Relaxed structures: Ti4N

In Ti4N, every Ti atom was replaced by Cr, Zr, Sn or Hf. Each began in the structure of Ti4N, and the atoms and the lattice relaxed within its symmetry.

Ti4N (Cmmm), relaxed in LDA (VASP):
{"group": "Cmmm", "cell": {"a": 6.821, "b": 6.833, "c": 2.966}, "sites": [["N", "2c", 0, 0.5, 0.5], ["Ti", "4g", 0.2057, 0.5, 0], ["Ti", "4j", 0, 0.2038, 0.5]]}

Ti4N (Cmmm), relaxed in TPSS (VASP):
{"group": "Cmmm", "cell": {"a": 6.908, "b": 6.942, "c": 3.011}, "sites": [["N", "2c", 0, 0.5, 0.5], ["Ti", "4g", 0.2076, 0.5, 0], ["Ti", "4j", 0, 0.2031, 0.5]]}

Ti4N (Cmmm), relaxed in SCAN+rVV10 (VASP):
{"group": "Cmmm", "cell": {"a": 6.922, "b": 6.945, "c": 3.013}, "sites": [["N", "2c", 0, 0.5, 0.5], ["Ti", "4g", 0.207, 0.5, 0], ["Ti", "4j", 0, 0.2043, 0.5]]}

Ti4N (Cmmm), relaxed in HISS (our DFT code):
{"group": "Cmmm", "cell": {"a": 6.888, "b": 6.909, "c": 2.995}, "sites": [["N", "2c", 0, 0.5, 0.5], ["Ti", "4h", 0.2019, 0, 0.5], ["Ti", "4i", 0, 0.2981, 0]]}

Cr4N (Cmmm), relaxed in LDA (VASP):
{"group": "Cmmm", "cell": {"a": 5.422, "b": 6.816, "c": 2.686}, "sites": [["Cr", "4g", 0.2475, 0.5, 0], ["Cr", "4j", 0, 0.2215, 0.5], ["N", "2c", 0, 0.5, 0.5]]}

Cr4N (Cmmm), relaxed in TPSS (VASP):
{"group": "Cmmm", "cell": {"a": 5.509, "b": 6.876, "c": 2.724}, "sites": [["Cr", "4g", 0.2492, 0.5, 0], ["Cr", "4j", 0, 0.2196, 0.5], ["N", "2c", 0, 0.5, 0.5]]}

Cr4N (Cmmm), relaxed in SCAN+rVV10 (VASP):
{"group": "Cmmm", "cell": {"a": 5.546, "b": 6.743, "c": 2.725}, "sites": [["Cr", "4g", 0.2493, 0, 0], ["Cr", "4j", 0, 0.2154, 0.5], ["N", "2c", 0, 0.5, 0.5]]}

Cr4N (Cmmm), relaxed in HISS (our DFT code) (doubtful: it relaxed to a cell whose proportions differ from the given one's by over 8%):
{"group": "Cmmm", "cell": {"a": 5.782, "b": 6.283, "c": 2.791}, "sites": [["Cr", "4g", 0.2401, 0, 0], ["Cr", "4j", 0, 0.2105, 0.5], ["N", "2c", 0, 0.5, 0.5]]}

Cr4N (Cmmm), relaxed in HSE06 (our DFT code) (doubtful: it relaxed to a cell whose proportions differ from the given one's by over 8%):
{"group": "Cmmm", "cell": {"a": 5.731, "b": 6.381, "c": 2.782}, "sites": [["Cr", "4g", 0.2431, 0, 0], ["Cr", "4j", 0, 0.2112, 0.5], ["N", "2c", 0, 0.5, 0.5]]}

Zr4N (Cmmm), unstable to distortion according to a learned potential, relaxed in LDA (VASP):
{"group": "Cmmm", "cell": {"a": 7.486, "b": 7.627, "c": 3.246}, "sites": [["N", "2c", 0, 0.5, 0.5], ["Zr", "4h", 0.2061, 0, 0.5], ["Zr", "4i", 0, 0.2997, 0]]}

Zr4N (Cmmm), unstable to distortion according to a learned potential, relaxed in TPSS (VASP):
{"group": "Cmmm", "cell": {"a": 7.616, "b": 7.707, "c": 3.304}, "sites": [["N", "2c", 0, 0.5, 0.5], ["Zr", "4h", 0.2061, 0, 0.5], ["Zr", "4i", 0, 0.2993, 0]]}

Zr4N (Cmmm), unstable to distortion according to a learned potential, relaxed in SCAN+rVV10 (VASP):
{"group": "Cmmm", "cell": {"a": 7.574, "b": 7.753, "c": 3.304}, "sites": [["N", "2c", 0, 0.5, 0.5], ["Zr", "4h", 0.2047, 0, 0.5], ["Zr", "4i", 0, 0.3011, 0]]}

Zr4N (Cmmm), unstable to distortion according to a learned potential, relaxed in HISS (our DFT code):
{"group": "Cmmm", "cell": {"a": 7.589, "b": 7.739, "c": 3.315}, "sites": [["N", "2c", 0, 0.5, 0.5], ["Zr", "4h", 0.2046, 0, 0.5], ["Zr", "4i", 0, 0.3035, 0]]}

Zr4N (Cmmm), unstable to distortion according to a learned potential, relaxed in HSE06 (our DFT code):
{"group": "Cmmm", "cell": {"a": 7.589, "b": 7.756, "c": 3.31}, "sites": [["N", "2c", 0, 0.5, 0.5], ["Zr", "4h", 0.2046, 0, 0.5], ["Zr", "4i", 0, 0.3038, 0]]}

Sn4N (Cmmm), unstable to distortion according to a learned potential, relaxed in PBEsol (our DFT code):
{"group": "Cmmm", "cell": {"a": 8.081, "b": 8.369, "c": 3.307}, "sites": [["N", "2c", 0, 0.5, 0.5], ["Sn", "4h", 0.2102, 0, 0.5], ["Sn", "4i", 0, 0.287, 0]]}

Sn4N (Cmmm), unstable to distortion according to a learned potential, relaxed in LDA (VASP):
{"group": "Cmmm", "cell": {"a": 8.026, "b": 8.303, "c": 3.275}, "sites": [["N", "2c", 0, 0.5, 0.5], ["Sn", "4h", 0.2099, 0, 0.5], ["Sn", "4i", 0, 0.2867, 0]]}

Sn4N (Cmmm), unstable to distortion according to a learned potential, relaxed in TPSS (VASP):
{"group": "Cmmm", "cell": {"a": 8.132, "b": 8.434, "c": 3.335}, "sites": [["N", "2c", 0, 0.5, 0.5], ["Sn", "4h", 0.2105, 0, 0.5], ["Sn", "4i", 0, 0.2884, 0]]}

Sn4N (Cmmm), unstable to distortion according to a learned potential, relaxed in SCAN+rVV10 (VASP):
{"group": "Cmmm", "cell": {"a": 8.277, "b": 8.398, "c": 3.296}, "sites": [["N", "2c", 0, 0.5, 0.5], ["Sn", "4g", 0.2133, 0.5, 0], ["Sn", "4j", 0, 0.2177, 0.5]]}

Hf4N (Cmmm), unstable to distortion according to a learned potential, relaxed in LDA (VASP):
{"group": "Cmmm", "cell": {"a": 7.375, "b": 7.464, "c": 3.196}, "sites": [["Hf", "4h", 0.2038, 0, 0.5], ["Hf", "4i", 0, 0.2975, 0], ["N", "2c", 0, 0.5, 0.5]]}

Hf4N (Cmmm), unstable to distortion according to a learned potential, relaxed in TPSS (VASP):
{"group": "Cmmm", "cell": {"a": 7.48, "b": 7.564, "c": 3.249}, "sites": [["Hf", "4h", 0.2033, 0, 0.5], ["Hf", "4i", 0, 0.2968, 0], ["N", "2c", 0, 0.5, 0.5]]}

Hf4N (Cmmm), unstable to distortion according to a learned potential, relaxed in SCAN+rVV10 (VASP):
{"group": "Cmmm", "cell": {"a": 7.404, "b": 7.535, "c": 3.22}, "sites": [["Hf", "4h", 0.2023, 0, 0.5], ["Hf", "4i", 0, 0.2979, 0], ["N", "2c", 0, 0.5, 0.5]]}

Hf4N (Cmmm), unstable to distortion according to a learned potential, relaxed in HISS (our DFT code):
{"group": "Cmmm", "cell": {"a": 7.49, "b": 7.584, "c": 3.272}, "sites": [["Hf", "4h", 0.2032, 0, 0.5], ["Hf", "4i", 0, 0.2995, 0], ["N", "2c", 0, 0.5, 0.5]]}

Hf4N (Cmmm), unstable to distortion according to a learned potential, relaxed in HSE06 (our DFT code):
{"group": "Cmmm", "cell": {"a": 7.51, "b": 7.601, "c": 3.272}, "sites": [["Hf", "4h", 0.2034, 0, 0.5], ["Hf", "4i", 0, 0.2997, 0], ["N", "2c", 0, 0.5, 0.5]]}

Hf4N (Cmmm), held on the lattice of Ti4N, relaxed in LDA (VASP):
{"group": "Cmmm", "cell": {"a": 6.82, "b": 6.834, "c": 2.966}, "sites": [["Hf", "4g", 0.2157, 0.5, 0], ["Hf", "4j", 0, 0.2034, 0.5], ["N", "2c", 0, 0.5, 0.5]]}

Hf4N (Cmmm), held on the lattice of Ti4N, relaxed in TPSS (VASP):
{"group": "Cmmm", "cell": {"a": 6.907, "b": 6.943, "c": 3.011}, "sites": [["Hf", "4g", 0.2151, 0.5, 0], ["Hf", "4j", 0, 0.2033, 0.5], ["N", "2c", 0, 0.5, 0.5]]}

Hf4N (Cmmm), held on the lattice of Ti4N, relaxed in SCAN+rVV10 (VASP):
{"group": "Cmmm", "cell": {"a": 6.922, "b": 6.945, "c": 3.012}, "sites": [["Hf", "4g", 0.2138, 0.5, 0], ["Hf", "4j", 0, 0.2028, 0.5], ["N", "2c", 0, 0.5, 0.5]]}

Hf4N (Cmmm), held on the lattice of Ti4N, relaxed in HISS (our DFT code):
{"group": "Cmmm", "cell": {"a": 6.885, "b": 6.917, "c": 2.994}, "sites": [["Hf", "4h", 0.2009, 0, 0.5], ["Hf", "4i", 0, 0.2886, 0], ["N", "2c", 0, 0.5, 0.5]]}

Hf4N (Cmmm), held on the lattice of Ti4N, relaxed in HSE06 (our DFT code):
{"group": "Cmmm", "cell": {"a": 6.905, "b": 6.945, "c": 3.002}, "sites": [["Hf", "4h", 0.2014, 0, 0.5], ["Hf", "4i", 0, 0.288, 0], ["N", "2c", 0, 0.5, 0.5]]}
